Monoclinic Mn2CuAs2O8 from first principles

The starting structure is that of CuNi2P2O8 (P21/c), with Ni replaced by Mn, and P replaced by As.

VASP relaxed the atoms and the lattice in PBE+U, with PBE PAW potentials (O, Mn_pv, Cu, As), a 520 eV cutoff, Gaussian smearing of 0.05 eV, U = 3.9 eV on Mn d and 6×2×3 k-points along the computed cell's own vectors. r2SCAN was run once at that geometry, with no U, from the same starting spins. The spins are collinear and spin–orbit coupling is left out, so no moment has an orbital part. An atom's moment is the part within a sphere round it, so the atoms' moments needn't add up to the cell's. In a test, such moments on V to Ni lay typically 0.2 to 0.4 μB from measured ordered moments. In a test, a search of spin orders like the one below ended with antiparallel spins for three in four known antiferromagnets, and with parallel ones for seven in eight ferromagnets.

Computing times, on virtual CPUs of a shared Intel Xeon server
Method | k-points | Work | Runs | Total CPU time
PBE+U (VASP) | 6×2×3 | 1 cell of 26 atoms, relaxed | 6 | 4 h
r2SCAN (VASP) | 6×2×3 | 1 cell of 26 atoms, fixed geometry | 1 | 72 min
A total includes any relaxation, mostly from another method's geometry, and further runs for band edges, spin states, other properties or references, whose cells and meshes can differ.

The PBE+U formation energy is against the pure elements, each relaxed by the same method but with no U on Mn. It includes the fitted corrections of Wang et al. (2021) that the Materials Project uses: −0.687 eV for each O and −1.668 eV for each Mn. In a test on known compounds, such values lay typically 0.05 eV per atom from measured enthalpies, and over 0.18 in one case of ten. It doesn't show whether the crystal is stable against other compounds.

Property | Method and value
Net spin moment of the 26-atom cell | PBE+U gives 18.00 μB, r2SCAN gives 17.98 μB
Formation energy | PBE+U gives −1.750 eV/atom
Volume | PBE+U gives 13.50 Å³ per atom

In PBE+U the state given has antiparallel spins that don't cancel, and a gap at the computed k-points. Its spins started with sizes of 5 μB on Mn and 1 μB on Cu. The crystal was first relaxed from a start with parallel spins, and two other patterns of signs were then tried at that geometry. The lower lay 52 meV per atom of Cu or Mn below the first state, so it was relaxed in its turn and is the one given. The first had parallel spins, with a net moment of 22.00 μB for this cell. An order that wasn't tried may lie lower. The relaxation kept the symmetry of the atoms and their starting spins. Any distortions of under 0.02 Å were then averaged out.

The crystal is monoclinic (P21/c). Its 26-atom cell in POSCAR format:
Mn2CuAs2O8
1.0
4.9746 0 -0.045
0 10.229 0
-4.9785 0 6.9449
O Mn Cu As
16 4 2 4
Direct
0.3908 0.8998 0.0615
0.6092 0.3998 0.4385
0.6092 0.1002 0.9385
0.3908 0.6002 0.5615
0.2288 0.6752 0.8381
0.7712 0.1752 0.6619
0.7712 0.3248 0.1619
0.2288 0.8248 0.3381
0.0734 0.9259 0.6549
0.9266 0.4259 0.8451
0.2663 0.3322 0.6024
0.7337 0.8322 0.8976
0.7337 0.6678 0.3976
0.2663 0.1678 0.1024
0.0734 0.5741 0.1549
0.9266 0.0741 0.3451
0.8352 0.6316 0.8578
0.1648 0.1316 0.6422
0.1648 0.3684 0.1422
0.8352 0.8684 0.3578
0 0 0
0 0.5 0.5
0.3476 0.8338 0.8582
0.6524 0.3338 0.6418
0.6524 0.1662 0.1418
0.3476 0.6662 0.3582

Spin moments in μB, in the same order of atoms:
PBE+U: −0.05 −0.05 −0.05 −0.05 0.02 0.02 0.02 0.02 0.02 0.02 −0.06 −0.06 −0.06 −0.06 0.02 0.02 4.60 4.60 4.60 4.60 −0.55 −0.55 0.02 0.02 0.02 0.02
r2SCAN: −0.03 −0.03 −0.03 −0.03 0.04 0.04 0.04 0.04 0.05 0.05 −0.04 −0.04 −0.04 −0.04 0.05 0.05 4.51 4.51 4.51 4.51 −0.58 −0.58 0.03 0.03 0.03 0.03